Magnetic moments of Pr2Ni8As (Amm2)

The starting structure is that of Ce2Pt8P (Amm2), with Ce replaced by Pr, Pt replaced by Ni, and P replaced by As.

VASP relaxed the atoms and the lattice in PBE, with PBE PAW potentials (Ni_pv, As, Pr_3), a 520 eV cutoff, Gaussian smearing of 0.1 eV and 7×6×6 k-points along the computed cell's own vectors. The spins are collinear and spin–orbit coupling is left out, so no moment has an orbital part. An atom's moment is the part within a sphere round it, so the atoms' moments needn't add up to the cell's.

Computing times, on virtual CPUs of a shared Intel Xeon server
Method | k-points | Work | Runs | Total CPU time
PBE (VASP) | 7×6×6 | 1 cell of 11 atoms, relaxed | 7 | 13 h
A total includes any relaxation, mostly from another method's geometry, and further runs for band edges, spin states, other properties or references, whose cells and meshes can differ.

The 4f electrons of Pr are frozen in the core, as in Pr³⁺, so no computed moment includes theirs. By Hund's rules the free ion has 3.2 μB, from spin and orbit together, and a crystal's field can lower that. The PBE formation energy is against the pure elements, each relaxed by the same method, and has no fitted corrections. In a test on known compounds, such values lay typically 0.05 eV per atom from measured enthalpies, and over 0.18 in one case of ten. It doesn't show whether the crystal is stable against other compounds.

The crystal is orthorhombic (Amm2). Its 11-atom cell in POSCAR format:
Pr2Ni8As
1.0
3.9737 0 0
0 8.3461 2.4798
0 -8.3461 2.4798
Ni As Pr
8 1 2
Direct
0 0.8656 0.1078
0 0.1078 0.8656
0 0.9901 0.4907
0 0.4907 0.9901
0.5 0.7832 0.201
0.5 0.201 0.7832
0.5 0.9763 0.9763
0 0.6867 0.6867
0 0.2226 0.2226
0.5 0.3725 0.6169
0.5 0.6169 0.3725

Spin moments in μB, without the 4f electrons of Pr, in the same order of atoms:
PBE: 0.00 0.00 0.01 0.01 0.00 0.00 0.00 0.00 0.00 0.00 0.00

Property | Method and value
Net spin moment of the 11-atom cell, without the 4f electrons of Pr | PBE gives 0.03 μB
Formation energy | PBE gives −0.389 eV/atom
Volume | PBE gives 14.95 Å³ per atom

In PBE the state given has no atom with a moment of 0.1 μB or more, and no gap or one of under 0.1 eV. Its spins started with sizes of 1.5 μB on Ni. The crystal was first relaxed from a start with parallel spins, and two other patterns of signs were then tried at that geometry. Both ended with much the same moments as the first. An order that wasn't tried may lie lower. The relaxation kept the symmetry of the atoms and their starting spins. Any distortions of under 0.02 Å were then averaged out.